Relaxed structures: HgTeCl

Sheets with different numbers of (010) layers were taken from layered HgTeCl, stacked as in the bulk. Indices refer to the conventional cell of the ordered crystal (P-1). Each sheet stands free in vacuum, and its atoms and in-plane lattice relaxed.

HgTeCl (P-1), relaxed in rVV10 (our DFT code):
{"group": "P-1", "cell": {"a": 4.696, "b": 6.322, "c": 7.08, "alpha": 95.76, "beta": 90.08, "gamma": 111.72}, "sites": [["Cl", "2i", 0.139, 0.782, 0.6586], ["Hg", "2i", 0.1, 0.6981, 0.2903], ["Te", "2i", 0.3826, 0.2653, 0.9239]]}

HgTeCl (P-1), relaxed in r2SCAN+D3(BJ)+SOC (our DFT code):
{"group": "P-1", "cell": {"a": 4.587, "b": 6.224, "c": 7.084, "alpha": 95.33, "beta": 90.05, "gamma": 111.6}, "sites": [["Cl", "2i", 0.1398, 0.7817, 0.6452], ["Hg", "2i", 0.0937, 0.6861, 0.288], ["Te", "2i", 0.3847, 0.2697, 0.92]]}

HgTeCl (P-1), relaxed in HSE06+D3 (VASP):
{"group": "P-1", "cell": {"a": 4.576, "b": 6.302, "c": 7.237, "alpha": 82.75, "beta": 90.0, "gamma": 68.78}, "sites": [["Cl", "2i", 0.3603, 0.78, 0.355], ["Hg", "2i", 0.4105, 0.6793, 0.7064], ["Te", "2i", 0.1123, 0.275, 0.0874]]}

A sheet of HgTeCl (P-1), 1 layer, relaxed in r2SCAN+D3(BJ) (our DFT code):
6
Lattice="7.1261 0.014 0 0.0012 4.5816 0 0 0 16.2927" pbc="T T F"
Cl 2.402 3.437 6.48
Te 6.374 1.163 6.839
Hg 4.834 3.457 7.226
Hg 1.653 3.434 9.067
Te 0.112 1.146 9.453
Cl 4.085 3.454 9.813

A sheet of HgTeCl (P-1), 1 layer, relaxed in rVV10 (our DFT code):
6
Lattice="7.0041 -0.0033 0 -0.0101 4.6782 0 0 0 16.2927" pbc="T T F"
Cl 2.246 3.52 6.463
Te 6.34 1.167 6.792
Hg 4.747 3.501 7.108
Hg 1.612 3.52 9.185
Te 0.029 1.175 9.501
Cl 4.113 3.501 9.83

A sheet of HgTeCl (P-1), 1 layer, relaxed in r2SCAN+D3(BJ)+SOC (our DFT code):
6
Lattice="7.1169 0.0092 0 -0.0019 4.5651 0 0 0 16.2927" pbc="T T F"
Cl 2.4 3.427 6.484
Te 6.357 1.153 6.838
Hg 4.825 3.436 7.228
Hg 1.65 3.426 9.065
Te 0.119 1.143 9.454
Cl 4.074 3.435 9.808

A sheet of HgTeCl (P-1), 1 layer, relaxed in HSE06+D3 (VASP):
6
Lattice="7.3031 0.0042 0 -0.005 4.5532 0 0 0 16.2927" pbc="T T F"
Cl 2.518 3.42 6.473
Te 6.489 1.145 6.862
Hg 4.925 3.419 7.255
Hg 1.714 3.421 9.037
Te 0.155 1.142 9.43
Cl 4.121 3.419 9.819

A sheet of HgTeCl (P-1), 2 layers, relaxed in r2SCAN+D3(BJ) (our DFT code):
12
Lattice="7.1112 0.0072 0 -0.0033 4.6015 0 0 0 22.1315" pbc="T T F"
Cl 2.44 3.456 6.574
Te 6.414 1.162 6.87
Hg 4.894 3.462 7.188
Hg 1.66 3.457 9.169
Te 0.166 1.155 9.516
Cl 4.143 3.461 9.862
Cl 1.687 1.159 12.27
Te 5.664 3.464 12.616
Hg 4.169 1.163 12.962
Hg 0.935 1.158 14.943
Te 6.526 3.465 15.262
Cl 3.389 1.163 15.558

A sheet of HgTeCl (P-1), 2 layers, relaxed in rVV10 (our DFT code):
12
Lattice="7.0312 -0.0035 0 -0.0103 4.6989 0 0 0 22.1315" pbc="T T F"
Cl 2.392 3.539 6.492
Te 6.483 1.174 6.763
Hg 4.92 3.517 7.008
Hg 1.703 3.537 9.193
Te 0.182 1.182 9.511
Cl 4.254 3.515 9.821
Cl 1.503 1.193 12.311
Te 5.575 3.526 12.62
Hg 4.053 1.171 12.939
Hg 0.837 1.191 15.123
Te 6.305 3.531 15.368
Cl 3.364 1.169 15.64

A sheet of HgTeCl (P-1), 2 layers, relaxed in r2SCAN+D3(BJ)+SOC (our DFT code):
12
Lattice="7.0977 0.0061 0 -0.004 4.5847 0 0 0 22.1315" pbc="T T F"
Cl 2.435 3.445 6.574
Te 6.393 1.156 6.867
Hg 4.88 3.447 7.187
Hg 1.657 3.445 9.164
Te 0.169 1.151 9.515
Cl 4.129 3.447 9.855
Cl 1.689 1.154 12.276
Te 5.649 3.45 12.617
Hg 4.161 1.157 12.967
Hg 0.937 1.154 14.945
Te 6.522 3.451 15.265
Cl 3.383 1.156 15.557

A sheet of HgTeCl (P-1), 2 layers, relaxed in HSE06+D3 (VASP):
12
Lattice="7.2738 0.0026 0 -0.0063 4.5699 0 0 0 22.1315" pbc="T T F"
Cl 2.631 3.44 6.538
Te 6.611 1.149 6.874
Hg 5.063 3.43 7.184
Hg 1.799 3.438 9.11
Te 0.278 1.15 9.479
Cl 4.254 3.432 9.838
Cl 1.706 1.152 12.294
Te 5.682 3.434 12.653
Hg 4.161 1.146 13.022
Hg 0.897 1.154 14.947
Te 6.623 3.437 15.258
Cl 3.329 1.144 15.594

A sheet of HgTeCl (P-1), 3 layers, relaxed in r2SCAN+D3(BJ) (our DFT code):
18
Lattice="7.1077 0.0037 0 -0.0057 4.5989 0 0 0 27.9704" pbc="T T F"
Cl 2.435 3.463 6.596
Te 6.415 1.155 6.906
Hg 4.888 3.451 7.217
Hg 1.659 3.458 9.197
Te 0.164 1.156 9.551
Cl 4.134 3.45 9.875
Cl 1.726 1.16 12.351
Te 5.721 3.46 12.659
Hg 4.216 1.159 12.901
Hg 0.972 1.161 15.069
Te 6.569 3.462 15.312
Cl 3.463 1.16 15.619
Cl 1.048 3.469 18.096
Te 5.024 1.164 18.419
Hg 3.524 3.461 18.774
Hg 0.295 3.468 20.753
Te 5.881 1.169 21.064
Cl 2.748 3.456 21.374

A sheet of HgTeCl (P-1), 3 layers, relaxed in rVV10 (our DFT code):
18
Lattice="7.0466 -0.0007 0 -0.0085 4.6971 0 0 0 27.9704" pbc="T T F"
Cl 2.353 3.534 6.483
Te 6.446 1.175 6.779
Hg 4.877 3.519 7.025
Hg 1.672 3.533 9.186
Te 0.149 1.18 9.516
Cl 4.213 3.515 9.806
Cl 1.616 1.191 12.325
Te 5.709 3.529 12.613
Hg 4.176 1.176 12.808
Hg 0.966 1.19 15.162
Te 6.471 3.534 15.358
Cl 3.526 1.175 15.645
Cl 0.92 3.549 18.165
Te 4.993 1.186 18.455
Hg 3.461 3.53 18.784
Hg 0.257 3.545 20.945
Te 5.742 1.191 21.192
Cl 2.781 3.529 21.488

A sheet of HgTeCl (P-1), 3 layers, relaxed in r2SCAN+D3(BJ)+SOC (our DFT code):
18
Lattice="7.0912 0.0043 0 -0.0053 4.5829 0 0 0 27.9704" pbc="T T F"
Cl 2.415 3.447 6.597
Te 6.378 1.153 6.902
Hg 4.859 3.442 7.217
Hg 1.643 3.445 9.192
Te 0.155 1.152 9.549
Cl 4.108 3.442 9.869
Cl 1.723 1.158 12.354
Te 5.701 3.448 12.658
Hg 4.202 1.155 12.905
Hg 0.974 1.158 15.066
Te 6.561 3.451 15.312
Cl 3.453 1.154 15.617
Cl 1.063 3.453 18.101
Te 5.021 1.161 18.421
Hg 3.528 3.45 18.778
Hg 0.312 3.453 20.754
Te 5.889 1.164 21.068
Cl 2.756 3.449 21.374

A sheet of HgTeCl (P-1), 3 layers, relaxed in HSE06+D3 (VASP):
18
Lattice="7.261 0.0024 0 -0.0066 4.5752 0 0 0 27.9704" pbc="T T F"
Cl 2.637 3.439 6.54
Te 6.616 1.149 6.891
Hg 5.067 3.433 7.202
Hg 1.815 3.44 9.117
Te 0.301 1.15 9.49
Cl 4.265 3.44 9.836
Cl 1.82 1.158 12.344
Te 5.811 3.44 12.68
Hg 4.286 1.149 12.944
Hg 1.014 1.158 15.026
Te 6.743 3.445 15.29
Cl 3.48 1.149 15.627
Cl 1.028 3.442 18.134
Te 4.999 1.157 18.48
Hg 3.477 3.442 18.854
Hg 0.226 3.449 20.769
Te 5.945 1.16 21.079
Cl 2.656 3.443 21.431

A sheet of HgTeCl (P-1), 4 layers, relaxed in r2SCAN+D3(BJ) (our DFT code):
24
Lattice="7.1079 0.0014 0 -0.0072 4.5991 0 0 0 33.8092" pbc="T T F"
Cl 2.442 3.466 6.634
Te 6.422 1.152 6.942
Hg 4.895 3.447 7.253
Hg 1.665 3.46 9.233
Te 0.172 1.157 9.587
Cl 4.141 3.445 9.913
Cl 1.717 1.166 12.382
Te 5.714 3.458 12.697
Hg 4.207 1.155 12.941
Hg 0.963 1.166 15.101
Te 6.561 3.463 15.35
Cl 3.449 1.153 15.636
Cl 1.096 3.47 18.173
Te 5.092 1.162 18.459
Hg 3.582 3.458 18.708
Hg 0.338 3.469 20.868
Te 5.939 1.167 21.113
Cl 2.828 3.457 21.427
Cl 0.404 1.178 23.896
Te 4.373 3.467 24.222
Hg 2.88 1.163 24.576
Hg 6.758 1.179 26.556
Te 5.231 3.473 26.868
Cl 2.103 1.158 27.175

A sheet of HgTeCl (P-1), 4 layers, relaxed in rVV10 (our DFT code):
24
Lattice="7.0629 0.0012 0 -0.0073 4.6961 0 0 0 33.8092" pbc="T T F"
Cl 2.363 3.533 6.505
Te 6.458 1.176 6.796
Hg 4.888 3.52 7.045
Hg 1.673 3.532 9.202
Te 0.148 1.18 9.534
Cl 4.217 3.516 9.824
Cl 1.6 1.19 12.329
Te 5.697 3.53 12.619
Hg 4.162 1.179 12.829
Hg 0.943 1.189 15.161
Te 6.465 3.535 15.361
Cl 3.497 1.177 15.627
Cl 1.019 3.544 18.182
Te 5.114 1.188 18.448
Hg 3.573 3.532 18.649
Hg 0.354 3.542 20.98
Te 5.882 1.192 21.19
Cl 2.916 3.531 21.48
Cl 0.299 1.205 23.985
Te 4.368 3.542 24.276
Hg 2.843 1.189 24.607
Hg 6.691 1.202 26.764
Te 5.121 3.546 27.013
Cl 2.153 1.188 27.304

A sheet of HgTeCl (P-1), 4 layers, relaxed in r2SCAN+D3(BJ)+SOC (our DFT code):
24
Lattice="7.0937 0.0022 0 -0.0067 4.5825 0 0 0 33.8092" pbc="T T F"
Cl 2.424 3.449 6.636
Te 6.388 1.15 6.939
Hg 4.869 3.437 7.254
Hg 1.649 3.447 9.229
Te 0.162 1.153 9.586
Cl 4.115 3.438 9.908
Cl 1.713 1.162 12.384
Te 5.692 3.446 12.694
Hg 4.192 1.152 12.944
Hg 0.959 1.161 15.096
Te 6.55 3.451 15.35
Cl 3.434 1.149 15.633
Cl 1.102 3.458 18.176
Te 5.08 1.159 18.459
Hg 3.577 3.447 18.713
Hg 0.344 3.456 20.865
Te 5.938 1.163 21.115
Cl 2.824 3.445 21.425
Cl 0.421 1.17 23.901
Te 4.374 3.455 24.223
Hg 2.888 1.16 24.58
Hg 6.761 1.172 26.555
Te 5.242 3.46 26.87
Cl 2.113 1.158 27.173

A sheet of HgTeCl (P-1), 4 layers, relaxed in HSE06+D3 (VASP):
24
Lattice="7.2491 -0.0019 0 -0.0095 4.5779 0 0 0 33.8092" pbc="T T F"
Cl 2.597 3.443 6.589
Te 6.575 1.145 6.939
Hg 5.027 3.428 7.246
Hg 1.78 3.445 9.169
Te 0.269 1.151 9.539
Cl 4.232 3.438 9.886
Cl 1.799 1.165 12.367
Te 5.79 3.439 12.708
Hg 4.266 1.145 12.977
Hg 1.006 1.167 15.053
Te 6.724 3.448 15.316
Cl 3.471 1.14 15.635
Cl 1.162 3.46 18.174
Te 5.158 1.151 18.493
Hg 3.627 3.434 18.756
Hg 0.367 3.455 20.832
Te 6.093 1.159 21.102
Cl 2.834 3.436 21.442
Cl 0.401 1.162 23.923
Te 4.364 3.449 24.27
Hg 2.853 1.156 24.641
Hg 6.855 1.17 26.563
Te 5.307 3.453 26.87
Cl 2.036 1.158 27.221
